Trigonal Mg3HgZnS5 from first principles

This crystal was derived from Cd3HgZnS5 (R3m; itself made from CdS by substitution) by replacing Cd by Mg.

How was it computed?
We optimised the atoms and lattice with plane-wave HSE06 in VASP, keeping the symmetry. We then ran G0W0@r2SCAN (VASP) on the result. For comparison we relaxed it with r2SCAN (VASP).

Computing times, on virtual CPUs of a shared AMD EPYC server
Method | k-points | One run
HSE06 (VASP) | 3×3×3 | 6.6 min on 4 CPUs
r2SCAN (VASP) | 7×7×7 | 5.6 min on 2 CPUs
mBEEF (VASP) | 7×7×7 | 10 min on 1 CPU
G0W0@r2SCAN (VASP) | 3×3×3 | 22 min on 16 CPUs
evGW0@r2SCAN (VASP) | 3×3×3 | 35 min on 16 CPUs
One run is the wall time to compute the 10-atom cell from scratch, at fixed geometry with those k-points, plus any analysis of its bands, orbitals and charges, which differs between methods. Semilocal runs correct the energies, forces and stresses of HSE06 (VASP) for a coarse k-mesh, and a single run's time leaves them out.

The G0W0@r2SCAN gap is rough, as its basis and k-mesh aren't fully converged. Spin-orbit coupling is left out of the properties listed below, though the crystal holds Hg. The formation energy's elemental references include the S8 molecule. The HSE06 k-mesh is coarse, which can put its gap about 0.1 eV off.

What does the calculation predict?
Method | Band gap (eV) | Formation energy (eV/atom) | Volume per atom (Å³) | Harmonic-mean electron mass (m_e)
HSE06 | 2.26 | −1.145 | 22.73 | n/a
G0W0@r2SCAN | 2.45 | n/a | n/a | n/a
r2SCAN | 1.65 | −1.208 | 22.63 | 0.233

In HSE06 the gap is direct; the valence edge is mainly S p and Hg d; the conduction edge is mainly S s and Hg s. The self-consistent evGW0@r2SCAN in the program VASP gives a band gap of 2.54 eV.

What is known of its stability?
At 0 K, the machine-learned potential SevenNet-0 finds no imaginary vibration in a supercell of 40 atoms.

Where are the atoms?
The crystal is trigonal, R3m (No. 160, hexagonal axes), with a = 4.005 Å, c = 49.076 Å. Its sites are S 3a (0, 0, 0.9525), 3a (0, 0, 0.5466), 3a (0, 0, 0.1474), 3a (0, 0, 0.7516), 3a (0, 0, 0.3522); Zn 3a (0, 0, 0.7994); Mg 3a (0, 0, 0.0023), 3a (0, 0, 0.1974), 3a (0, 0, 0.4021); Hg 3a (0, 0, 0.5984).